Relaxed structures: Rb2Cd2OSe2

In Rb2Cd2OSe2, a fraction x of the Se atoms was replaced by S. Every composition used one cell of 14 atoms with 4 of these sites, and the atoms and the lattice relaxed.

Rb2Cd2OSe2 (P-1), relaxed in HSE06 (VASP):
{"group": "P-1", "cell": {"a": 4.309, "b": 6.991, "c": 7.546, "alpha": 103.32, "beta": 106.57, "gamma": 107.95}, "sites": [["Cd", "2i", 0.1038, 0.282, 0.9254], ["O", "1a", 0, 0, 0], ["Rb", "2i", 0.2549, 0.8052, 0.7046], ["Se", "2i", 0.4557, 0.6466, 0.265]]}

Rb2Cd2OSe2 (started in P-1), relaxed in PBEsol (VASP):
{"group": "C2/m", "cell": {"a": 13.136, "b": 4.257, "c": 7.813, "beta": 121.48}, "sites": [["Cd", "4i", 0.1805, 0, 0.0764], ["O", "2a", 0, 0, 0], ["Rb", "4i", 0.0496, 0.5, 0.2925], ["Se", "4i", 0.1872, 0, 0.7285]]}

Rb2Cd2OSe2 (started in P-1), relaxed in r2SCAN (VASP):
{"group": "C2/m", "cell": {"a": 13.258, "b": 4.301, "c": 7.86, "beta": 121.26}, "sites": [["Cd", "4i", 0.1792, 0, 0.0768], ["O", "2a", 0, 0, 0], ["Rb", "4i", 0.0487, 0.5, 0.2946], ["Se", "4i", 0.1894, 0, 0.7307]]}

Rb4Cd4O2Se3S (P1), relaxed in PBEsol (VASP):
14
Lattice="6.5406 -2.1138 0.0087 2.4752 2.1104 6.6291 0.0008 -8.4527 0.0032" pbc="T T T"
Cd 2.058 -8.457 0.498
Cd 2.056 -4.223 0.49
Se 2.986 -6.338 1.811
Se 2.998 -2.115 1.813
Rb 5.988 -8.471 1.956
Rb 6.006 -4.205 1.985
Rb 3.027 -4.22 4.689
Rb 3.006 -0.01 4.675
Se 6.036 -6.344 4.817
S 6.037 -2.118 4.926
Cd 6.954 -4.193 6.114
Cd 6.956 -0.042 6.099
O 2.474 -2.105 6.611
O 9.011 -0.015 6.631

Rb4Cd4O2Se3S (P1), relaxed in r2SCAN (VASP):
14
Lattice="6.5995 -2.1354 0.0242 2.5133 2.1322 6.6917 0.0007 -8.5394 0.0031" pbc="T T T"
Cd 2.06 -8.545 0.51
Cd 2.058 -4.264 0.502
Se 2.997 -6.403 1.817
Se 3.013 -2.137 1.821
Rb 6.028 -8.559 2
Rb 6.047 -4.248 2.031
Rb 3.086 -4.263 4.726
Rb 3.063 -0.011 4.71
Se 6.12 -6.409 4.889
S 6.114 -2.139 4.992
Cd 7.048 -4.233 6.181
Cd 7.052 -0.044 6.164
O 2.511 -2.123 6.673
O 9.109 -0.019 6.707

Rb2Cd2OSeS (P-1), relaxed in PBEsol (VASP):
{"group": "P-1", "cell": {"a": 6.845, "b": 7.337, "c": 8.392, "alpha": 106.56, "beta": 107.88, "gamma": 103.46}, "sites": [["Cd", "2i", 0.2859, 0.921, 0.5559], ["Cd", "2i", 0.2872, 0.924, 0.049], ["O", "1a", 0, 0, 0], ["O", "1b", 0, 0, 0.5], ["Rb", "2i", 0.1949, 0.2963, 0.374], ["Rb", "2i", 0.196, 0.2989, 0.872], ["S", "2i", 0.3575, 0.7409, 0.7752], ["Se", "2i", 0.3532, 0.7242, 0.2695]]}

Rb2Cd2OSeS (P-1), relaxed in r2SCAN (VASP):
{"group": "P-1", "cell": {"a": 6.907, "b": 7.414, "c": 8.476, "alpha": 106.53, "beta": 107.91, "gamma": 103.68}, "sites": [["Cd", "2i", 0.2831, 0.9206, 0.5551], ["Cd", "2i", 0.2846, 0.9238, 0.0483], ["O", "1a", 0, 0, 0], ["O", "1b", 0, 0, 0.5], ["Rb", "2i", 0.1982, 0.2981, 0.3752], ["Rb", "2i", 0.1998, 0.3006, 0.8733], ["S", "2i", 0.3559, 0.7427, 0.7753], ["Se", "2i", 0.3514, 0.7266, 0.2697]]}

Rb4Cd4O2SeS3 (P1), relaxed in PBEsol (VASP):
14
Lattice="6.487 -2.0819 0.0085 2.4548 2.0785 6.5377 0.0006 -8.3255 0.0034" pbc="T T T"
Cd 2.058 -8.363 0.486
Cd 2.051 -4.124 0.505
S 2.972 -2.079 1.708
Se 2.964 -6.243 1.815
Rb 5.935 -8.338 1.98
Rb 5.957 -4.152 1.992
Rb 3.004 -4.141 4.599
Rb 2.982 -0.03 4.567
S 5.996 -6.248 4.825
S 5.976 -2.084 4.822
Cd 6.88 -4.161 6.012
Cd 6.887 -0.008 6.01
O 2.45 -2.071 6.527
O 2.452 2.065 6.528

Rb4Cd4O2SeS3 (P1), relaxed in r2SCAN (VASP):
14
Lattice="6.5443 -2.1026 0.024 2.4919 2.0989 6.6029 0.0006 -8.4086 0.0039" pbc="T T T"
Cd 2.061 -8.448 0.497
Cd 2.053 -4.163 0.517
S 2.989 -2.1 1.72
Se 2.976 -6.305 1.823
Rb 5.973 -8.422 2.024
Rb 5.998 -4.192 2.037
Rb 3.06 -4.183 4.639
Rb 3.039 -0.032 4.605
S 6.076 -6.311 4.897
S 6.053 -2.105 4.891
Cd 6.972 -4.201 6.082
Cd 6.979 -0.01 6.079
O 2.487 -2.09 6.592
O 2.49 2.083 6.592

Rb2Cd2OS2 (P-1), relaxed in HSE06 (VASP):
{"group": "P-1", "cell": {"a": 4.182, "b": 6.87, "c": 7.348, "alpha": 65.9, "beta": 73.48, "gamma": 72.28}, "sites": [["Cd", "2i", 0.1814, 0.714, 0.923], ["O", "1a", 0, 0, 0], ["Rb", "2i", 0.4463, 0.8014, 0.3059], ["S", "2i", 0.1929, 0.3559, 0.2586]]}

Rb2Cd2OS2 (P-1), relaxed in PBEsol (VASP):
{"group": "P-1", "cell": {"a": 4.129, "b": 6.784, "c": 7.239, "alpha": 103.71, "beta": 106.56, "gamma": 107.72}, "sites": [["Cd", "2i", 0.1045, 0.2879, 0.9209], ["O", "1a", 0, 0, 0], ["Rb", "2i", 0.2486, 0.8012, 0.6958], ["S", "2i", 0.454, 0.6437, 0.2645]]}

Rb2Cd2OS2 (P-1), relaxed in r2SCAN (VASP):
{"group": "P-1", "cell": {"a": 4.17, "b": 6.843, "c": 7.311, "alpha": 103.84, "beta": 106.56, "gamma": 107.74}, "sites": [["Cd", "2i", 0.103, 0.2854, 0.9205], ["O", "1a", 0, 0, 0], ["Rb", "2i", 0.2463, 0.7982, 0.6943], ["S", "2i", 0.4537, 0.6447, 0.2628]]}
